Relaxed structures: HgAsP

In HgAsP, a fraction x of the As atoms was replaced by Sb. Every composition used one cell of 9 atoms with 3 of these sites, and the atoms and the lattice relaxed.

HgAsP (Cm), relaxed in rVV10 (our DFT code):
{"group": "Cm", "cell": {"a": 6.047, "b": 3.491, "c": 7.687, "beta": 105.21}, "sites": [["As", "2a", 0.4749, 0, 0.4249], ["Hg", "2a", 0.0008, 0, 0.0025], ["P", "2a", 0.2013, 0, 0.6039]]}

HgAsP (Cm), relaxed in r2SCAN+D3(BJ) (our DFT code):
{"group": "Cm", "cell": {"a": 5.906, "b": 3.41, "c": 7.623, "beta": 104.98}, "sites": [["As", "2a", 0.4756, 0, 0.4269], ["Hg", "2a", 0, 0, 0.0001], ["P", "2a", 0.2015, 0, 0.6043]]}

HgAsP (Cm), relaxed in optB88-vdW (CP2K):
{"group": "Cm", "cell": {"a": 6.056, "b": 3.497, "c": 7.768, "beta": 105.08}, "sites": [["As", "2a", 0.4754, 0, 0.4262], ["Hg", "2a", 0.0004, 0, 0.0014], ["P", "2a", 0.2013, 0, 0.6038]]}

Hg3SbAs2P3 (Cm), relaxed in r2SCAN+D3(BJ) (our DFT code):
{"group": "Cm", "cell": {"a": 6.059, "b": 10.497, "c": 7.606, "beta": 105.47}, "sites": [["As", "4b", 0.1878, 0.3342, 0.5668], ["Hg", "2a", 0.1968, 0.5, 0.0032], ["Hg", "4b", 0.1536, 0.1782, 0.0013], ["P", "2a", 0.4756, 0, 0.3886], ["P", "4b", 0.457, 0.3267, 0.3925], ["Sb", "2a", 0.1993, 0, 0.593]]}

Hg3SbAs2P3 (Cm), relaxed in optB88-vdW (CP2K):
{"group": "Cm", "cell": {"a": 6.215, "b": 10.766, "c": 7.787, "beta": 105.57}, "sites": [["As", "4b", 0.1892, 0.3338, 0.5678], ["Hg", "2a", 0.1845, 0.5, 0.0026], ["Hg", "4b", 0.1584, 0.1718, 0.0016], ["P", "2a", 0.4788, 0, 0.3904], ["P", "4b", 0.4562, 0.3256, 0.3924], ["Sb", "2a", 0.1979, 0, 0.5896]]}

Hg3Sb2AsP3 (Cm), relaxed in r2SCAN+D3(BJ) (our DFT code):
{"group": "Cm", "cell": {"a": 6.218, "b": 10.772, "c": 7.594, "beta": 106.04}, "sites": [["As", "2a", 0.3521, 0.5, 0.5613], ["Hg", "2a", 0.3125, 0, 0.0047], ["Hg", "4b", 0.348, 0.3384, 0.006], ["P", "2a", 0.1141, 0, 0.3882], ["P", "4b", 0.1346, 0.3405, 0.3852], ["Sb", "4b", 0.3623, 0.1672, 0.5848]]}

Hg3Sb2AsP3 (Cm), relaxed in optB88-vdW (CP2K):
{"group": "Cm", "cell": {"a": 6.386, "b": 11.062, "c": 7.763, "beta": 106.05}, "sites": [["As", "2a", 0.3133, 0.5, 0.4375], ["Hg", "2a", 0.35, 0, 0.995], ["Hg", "4b", 0.3223, 0.3361, 0.9933], ["P", "2a", 0.0535, 0.5, 0.6121], ["P", "4b", 0.0303, 0.1587, 0.6143], ["Sb", "4b", 0.3047, 0.167, 0.4171]]}

HgSbP (Cm), relaxed in rVV10 (our DFT code) (doubtful):
{"group": "Cm", "cell": {"a": 6.576, "b": 3.793, "c": 7.342, "beta": 107.37}, "sites": [["Hg", "2a", 0.0019, 0, 0.0078], ["P", "2a", 0.2929, 0.5, 0.3776], ["Sb", "2a", 0.0281, 0.5, 0.5833]]}

HgSbP (Cm), relaxed in r2SCAN+D3(BJ) (our DFT code):
{"group": "Cm", "cell": {"a": 6.404, "b": 3.698, "c": 7.403, "beta": 106.71}, "sites": [["Hg", "2a", 0.496, 0.5, 0.9896], ["P", "2a", 0.2073, 0, 0.6216], ["Sb", "2a", 0.4737, 0, 0.4202]]}

HgSbP (Cm), relaxed in optB88-vdW (CP2K):
{"group": "Cm", "cell": {"a": 6.576, "b": 3.797, "c": 7.625, "beta": 106.63}, "sites": [["Hg", "2a", 0.4964, 0.5, 0.9892], ["P", "2a", 0.2066, 0, 0.6204], ["Sb", "2a", 0.4741, 0, 0.4218]]}
